Relaxed structures: Sc2InN3

Films of Sc2InN3 with (010) faces were cut to different thicknesses. Each has the bulk's composition, and bare surfaces. The in-plane lattice was held at the bulk's, and all atoms relaxed.

Sc2InN3 (Pmmn), relaxed in HSE06:
{"group": "Pmmn", "origin": 2, "cell": {"a": 3.22, "b": 4.543, "c": 9.601}, "sites": [["In", "2a", 0.25, 0.25, 0.0867], ["N", "2b", 0.25, 0.75, 0.087], ["N", "2b", 0.25, 0.75, 0.4151], ["N", "2b", 0.25, 0.75, 0.7401], ["Sc", "2a", 0.25, 0.25, 0.4177], ["Sc", "2a", 0.25, 0.25, 0.7479]]}

The (010) surface of Sc2InN3 (Pmmn), 4.5 Å film, relaxed in HSE06:
12
Lattice="9.6053 0 0 0 3.2201 0 0 0 15.2645" pbc="T T F"
N 0.82 0 6.435
N 7.15 0 6.546
In 8.801 1.61 6.505
N 3.982 0 6.594
Sc 2.371 1.61 6.573
Sc 5.588 1.61 6.571
Sc 4.018 0 8.694
Sc 7.235 0 8.691
N 2.455 1.61 8.719
N 5.624 1.61 8.67
In 0.805 0 8.76
N 8.785 1.61 8.83

The (010) surface of Sc2InN3 (Pmmn), 4.5 Å film, relaxed in PBEsol:
12
Lattice="9.577 0 0 0 3.2149 0 0 0 15.2645" pbc="T T F"
N 0.824 0 6.43
N 7.114 0 6.55
In 8.772 1.607 6.502
N 3.966 0 6.605
Sc 2.363 1.607 6.581
Sc 5.568 1.607 6.572
Sc 4.009 0 8.693
Sc 7.214 0 8.684
N 2.463 1.607 8.715
N 5.611 1.607 8.659
In 0.805 0 8.763
N 8.753 1.607 8.835

The (010) surface of Sc2InN3 (Pmmn), 4.5 Å film, relaxed in r2SCAN:
12
Lattice="9.6272 0 0 0 3.2298 0 0 0 15.2645" pbc="T T F"
N 0.823 0 6.434
N 7.166 0 6.548
In 8.822 1.615 6.494
N 3.991 0 6.597
Sc 2.374 1.615 6.57
Sc 5.6 1.615 6.568
Sc 4.028 0 8.696
Sc 7.253 0 8.694
N 2.461 1.615 8.717
N 5.637 1.615 8.667
In 0.805 0 8.771
N 8.804 1.615 8.831

The (010) surface of Sc2InN3 (Pmmn), 6.8 Å film, relaxed in HSE06:
18
Lattice="9.6053 0 0 0 3.2201 0 0 0 17.529" pbc="T T F"
N 0.814 0 6.459
N 7.119 0 6.509
In 8.78 1.61 6.467
N 3.975 0 6.576
Sc 2.41 1.61 6.586
Sc 5.598 1.61 6.58
In 0.793 0 8.765
Sc 4.025 0 8.765
Sc 7.252 0 8.765
N 2.476 1.61 8.765
N 5.628 1.61 8.765
N 8.759 1.61 8.765
Sc 2.41 1.61 10.943
Sc 5.598 1.61 10.949
N 3.975 0 10.953
N 7.119 0 11.02
N 0.814 0 11.07
In 8.78 1.61 11.062

The (010) surface of Sc2InN3 (Pmmn), 6.8 Å film, relaxed in PBEsol:
18
Lattice="9.577 0 0 0 3.2149 0 0 0 17.529" pbc="T T F"
N 0.815 0 6.455
N 7.08 0 6.517
In 8.752 1.607 6.463
N 3.956 0 6.592
Sc 2.41 1.607 6.599
Sc 5.583 1.607 6.593
In 0.796 0 8.765
Sc 4.021 0 8.765
Sc 7.238 0 8.765
N 2.485 1.607 8.765
N 5.616 1.607 8.765
N 8.728 1.607 8.765
N 3.956 0 10.937
Sc 2.41 1.607 10.93
Sc 5.583 1.607 10.936
N 7.08 0 11.012
N 0.815 0 11.074
In 8.752 1.607 11.066

The (010) surface of Sc2InN3 (Pmmn), 6.8 Å film, relaxed in r2SCAN:
18
Lattice="9.6272 0 0 0 3.2298 0 0 0 17.529" pbc="T T F"
N 0.816 0 6.453
N 7.132 0 6.507
In 8.801 1.615 6.454
N 3.982 0 6.576
Sc 2.418 1.615 6.58
Sc 5.612 1.615 6.576
In 0.794 0 8.765
Sc 4.035 0 8.765
Sc 7.273 0 8.765
N 2.482 1.615 8.765
N 5.641 1.615 8.765
N 8.779 1.615 8.765
Sc 2.418 1.615 10.949
N 3.982 0 10.953
N 7.132 0 11.022
Sc 5.612 1.615 10.953
N 0.816 0 11.076
In 8.801 1.615 11.075

The (010) surface of Sc2InN3 (Pmmn), 9.1 Å film, relaxed in HSE06:
24
Lattice="9.6053 0 0 0 3.2201 0 0 0 19.7935" pbc="T T F"
N 0.812 0 6.445
N 7.128 0 6.525
In 8.781 1.61 6.468
N 3.981 0 6.575
Sc 2.425 1.61 6.575
Sc 5.597 1.61 6.584
In 0.81 0 8.73
N 2.49 1.61 8.738
N 5.624 1.61 8.748
Sc 4.014 0 8.769
Sc 7.231 0 8.765
N 8.762 1.61 8.782
N 0.843 0 11.011
N 3.982 0 11.046
Sc 2.374 1.61 11.029
Sc 5.591 1.61 11.024
N 7.115 0 11.056
In 8.796 1.61 11.064
Sc 4.008 0 13.209
Sc 7.18 0 13.219
N 5.624 1.61 13.218
In 0.825 0 13.326
N 2.477 1.61 13.269
N 8.794 1.61 13.348
